Hexagonal Na2SeO from first principles

This crystal was derived from Li2SeO (P-6m2; itself made from LiO by substitution) by replacing Li by Na.

PBE: plane-wave DFT (VASP), gave the structure
SevenNet-0: machine-learned potential, relaxed for itself
revPBE+D3(BJ): plane-wave DFT (GPAW), at the PBE geometry

Computing times, on virtual CPUs of a shared server
Method | k-points | One run
PBE (VASP) | 7×7×3 | not given
revPBE+D3(BJ) (GPAW) | 7×7×3 | 1.8 min on 2 CPUs
SevenNet-0 | n/a | under 1 s on 1 CPU
One run is the wall time to compute the 8-atom cell from scratch, at fixed geometry with those k-points, plus any analysis of its bands, orbitals and charges, which differs between methods.

A machine-learned potential finds that this structure, once disturbed, distorts and gains at least 30 meV per atom.

{"space_group": "P-6m2 (No. 187)", "abc_angstrom": [4.303, 4.303, 9.87], "angles": [90, 90, 120], "sites": [["Na", "2h", 0.3333, 0.6667, 0.2156], ["Na", "1e", 0.6667, 0.3333, 0], ["Na", "1b", 0, 0, 0.5], ["O", "2g", 0, 0, 0.0784], ["Se", "2i", 0.6667, 0.3333, 0.3734]]}

Property | Method and value
Band gap (eV) | PBE gives 0.35, revPBE+D3(BJ) gives 0.44
Formation energy (eV/atom) | PBE gives −0.812, SevenNet-0 gives −0.837
Volume per atom (Å³) | PBE gives 19.78, SevenNet-0 gives 18.64
Harmonic-mean electron mass (m_e) | PBE gives 0.502
Harmonic-mean hole mass (m_e) | PBE gives 0.66

In PBE the gap is direct; the valence edge is mainly Se p and O p.

At 0 K, SevenNet-0 finds it unstable against strain.